Trigonal LaCuAs2 from first principles

LaCuAs2 was modelled from LaIrAs2 (R-3m) by replacing Ir by Cu.

PBEsol: plane-wave DFT (our DFT code), gave the structure
PET-MAD-S 1.6: machine-learned potential, relaxed for itself

Computing times, on virtual CPUs of a shared AMD EPYC server
Method | k-points | One run
PBEsol (our DFT code) | 10×10×10 | 24 s on 1 CPU
r2SCAN (our DFT code) | 10×10×10 | 26 s on 1 CPU
TM (VASP) | 10×10×10 | not given
HSE06 (our DFT code) | 8×8×8 | 42 s on 4 CPUs
PET-MAD-S 1.6 | n/a | under 1 s on 1 CPU
One run is the wall time to compute the 4-atom cell from scratch, at fixed geometry with those k-points, plus any analysis of its bands, orbitals and charges, which differs between methods.

A machine-learned potential finds that this structure, once disturbed, distorts and gains at least 217 meV per atom. The plasma energy is the unscreened one, from the bands' slopes on the Fermi surface, which was sampled on a fine grid of its own, and not on the k-mesh. It is not the plasmon's energy, which is shifted by transitions between bands. Among metals that have been measured, Drude fits to optical data mostly come within 10% of such values for simple and noble metals. They are up to about 40% lower for transition metals and their compounds, and lower still for strongly correlated ones. The mean over directions is a root mean square, and can be far from the value in any one direction: here the values in the basal plane and along c differ by a factor of up to 1.7. The product ρλ of resistivity and mean free path follows from the Fermi surface alone, which was sampled on a fine grid of its own, and not on the k-mesh. It assumes one mean free path λ for all electrons, and gives neither ρ nor λ by itself. The smaller it is, the less resistivity a thin film's or wire's surfaces add. As a guide to real films it is rough: among metals that have been measured, fits to resistivity against thickness match it for some, and are larger for most, at times tenfold. The mean over directions is a harmonic one, and can be far from the value in any one direction: here the values in the basal plane and along c differ by a factor of up to 2.6.

Property | PBEsol | PET-MAD-S 1.6
Formation energy (eV/atom) | −0.581 | −0.616
Volume per atom (Å³) | 20.34 | 20.83
Drude plasma energy (mean over directions), in eV | 4.75 | n/a
Resistivity times mean free path, ρλ (mean over directions), in 10⁻¹⁶ Ω m² | 14.4 | n/a

It has no band gap in PBEsol. It has none in HSE06 either.

At 0 K, PBEsol finds almost no stiffness against one strain.

The crystal is trigonal (R-3m). Its primitive cell in extended XYZ format, in Å:
4
Lattice="-4.3335 0 0 2.1667 -3.7529 0 2.1667 1.251 5.0034" pbc="T T T"
As 0 0 3.193
As 0 -2.502 1.81
La 0 0 0
Cu 2.167 -1.251 2.502